Relaxed structures: In2Al3As5

Shear strain was applied to In2Al3As5 between [100] and [001]. The strain is the decrease of the right angle between them, in hundredths of a radian. Indices refer to the conventional cell of the ordered crystal (I-4m2). On the cubic axes of the simpler crystal in which Al and In aren't told apart, [001] is of the type <100> and [100] is of the type <110>. Only the atoms relaxed in the strained cells.

In2Al3As5 (I-4m2), +0.75% shear strain between [100] and [001], relaxed in PBEsol (VASP):
{"group": "Cm", "cell": {"a": 29.418, "b": 4.132, "c": 4.132, "beta": 97.64}, "sites": [["Al", "2a", 0.2027, 0.5, 0.7037], ["Al", "2a", 0.2973, 0, 0.2973], ["Al", "2a", 0.5, 0, 0.5004], ["As", "2a", 0.0465, 0.5, 0.0454], ["As", "2a", 0.1562, 0, 0.6559], ["As", "2a", 0.25, 0.5, 0.2494], ["As", "2a", 0.3438, 0, 0.8423], ["As", "2a", 0.4535, 0.5, 0.4527], ["In", "2a", 0.1014, 0, 0.103], ["In", "2a", 0.3986, 0.5, 0.8998]]}

In2Al3As5 (I-4m2), +1.5% shear strain between [100] and [001], relaxed in PBEsol (VASP):
{"group": "Cm", "cell": {"a": 29.388, "b": 4.132, "c": 4.132, "beta": 97.22}, "sites": [["Al", "2a", 0.2027, 0.5, 0.7046], ["Al", "2a", 0.2973, 0, 0.2971], ["Al", "2a", 0.5, 0, 0.5006], ["As", "2a", 0.0465, 0.5, 0.0442], ["As", "2a", 0.1562, 0, 0.6556], ["As", "2a", 0.25, 0.5, 0.2487], ["As", "2a", 0.3438, 0, 0.8407], ["As", "2a", 0.4535, 0.5, 0.4523], ["In", "2a", 0.1014, 0, 0.1047], ["In", "2a", 0.3986, 0.5, 0.9014]]}

In2Al3As5 (I-4m2), +2.25% shear strain between [100] and [001], relaxed in PBEsol (VASP):
{"group": "Cm", "cell": {"a": 29.358, "b": 4.132, "c": 4.132, "beta": 96.8}, "sites": [["Al", "2a", 0.2027, 0.5, 0.7055], ["Al", "2a", 0.2973, 0, 0.2971], ["Al", "2a", 0.5, 0, 0.501], ["As", "2a", 0.0465, 0.5, 0.0431], ["As", "2a", 0.1562, 0, 0.6552], ["As", "2a", 0.25, 0.5, 0.2481], ["As", "2a", 0.3438, 0, 0.8393], ["As", "2a", 0.4535, 0.5, 0.4517], ["In", "2a", 0.1014, 0, 0.1063], ["In", "2a", 0.3986, 0.5, 0.9028]]}
